Relaxed structures: Y3In2N5

In Y3In2N5, one In atom in 6 was replaced by Zn, Cd or Pb. All runs used one cell of 30 atoms, in which the atoms and the lattice relaxed.

Zn substituting for In in Y3In2N5 (R-3m), 1 in 6, relaxed in PBE:
30
Lattice="5.1703 -2.986 0.0015 -5.1703 -2.986 0.0015 0 1.9974 -13.515" pbc="T T T"
Y -1.723 -2.984 -12.112
Y 1.72 -2.978 -12.115
Y 0.003 0.008 -12.116
N -3.446 -1.985 -10.77
N -0.001 -1.985 -10.77
N 3.447 -1.986 -10.77
In 0.004 -3.979 -9.407
In -1.723 -0.985 -9.41
In 1.719 -0.993 -9.409
N -1.723 -2.981 -8.095
N 1.724 -2.982 -8.093
N 0 0.004 -8.094
Y -3.434 -1.994 -6.699
Y -0.013 -1.994 -6.699
Y 3.447 -1.971 -6.698
N 0.004 -3.978 -5.409
N -1.723 -0.985 -5.412
N 1.72 -0.992 -5.411
Zn -1.723 -2.983 -4.092
In 1.723 -2.984 -4.083
In 0 0.002 -4.085
N -3.453 -1.987 -2.747
N 0.006 -1.987 -2.747
N 3.447 -1.999 -2.746
Y -0.015 -3.974 -1.472
Y -1.723 -1.012 -1.474
Y 1.738 -0.988 -1.473
N -1.723 -2.987 -0.002
N 1.723 -2.987 0.002
N 0 -0.001 0

Cd substituting for In in Y3In2N5 (R-3m), 1 in 6, relaxed in PBE:
30
Lattice="5.1896 -2.9976 0.0018 -5.1896 -2.9976 0.0018 0 2.0065 -13.5954" pbc="T T T"
N 0.001 -3.99 -13.571
N -1.73 -0.992 -13.581
N 1.729 -0.992 -13.573
Y -1.73 -2.996 -12.171
Y 1.725 -2.988 -12.174
Y 0.005 0.01 -12.176
N -3.458 -1.991 -10.835
N -0.002 -1.991 -10.835
N 3.46 -1.992 -10.836
In 0.006 -3.994 -9.475
In -1.73 -0.987 -9.479
In 1.724 -0.996 -9.477
N -1.73 -2.992 -8.158
N 1.73 -2.992 -8.161
N 0 0.005 -8.163
Y -3.449 -1.999 -6.772
Y -0.011 -1.999 -6.772
Y 3.46 -1.981 -6.772
N 0.05 -4.019 -5.487
N 1.68 -1.022 -5.489
N -1.73 -0.935 -5.49
Cd -1.73 -2.995 -4.106
In 1.73 -2.995 -4.108
In 0 0.003 -4.11
N 3.46 -2.056 -2.718
N -3.509 -1.971 -2.719
N 0.049 -1.971 -2.719
Y -0.012 -3.991 -1.446
Y -1.73 -1.013 -1.448
Y 1.742 -0.994 -1.448

Pb substituting for In in Y3In2N5 (R-3m), 1 in 6, spin-polarized, relaxed in PBE:
30
Lattice="5.2019 -3.0033 0 -5.2019 -3.0033 0 0 2.0022 -13.7194" pbc="T T T"
N 0 -4.005 -13.685
N -1.734 -1.001 -13.699
N 1.734 -1.001 -13.685
Y -1.734 -3.007 -12.267
Y 1.731 -3.002 -12.268
Y 0.003 0.002 -12.268
N -3.466 -2.002 -10.931
N -0.002 -2.002 -10.931
N 3.468 -2.002 -10.931
In 0.002 -4.006 -9.59
In -1.734 -0.998 -9.592
In 1.732 -1.002 -9.59
N -1.734 -3.004 -8.237
N 1.734 -3.003 -8.249
N 0 0 -8.249
Y -3.468 -2.002 -6.904
Y 0 -2.002 -6.904
Y 3.468 -2.003 -6.904
N 0.068 -4.044 -5.567
N 1.666 -1.04 -5.567
N -1.734 -0.923 -5.567
Pb -1.734 -3.003 -4.145
In 1.734 -3.003 -4.145
In 0 0 -4.145
N 3.468 -2.074 -2.722
N -3.53 -1.966 -2.723
N 0.063 -1.966 -2.723
Y -0.002 -4.003 -1.394
Y -1.734 -1.004 -1.394
Y 1.736 -1 -1.394
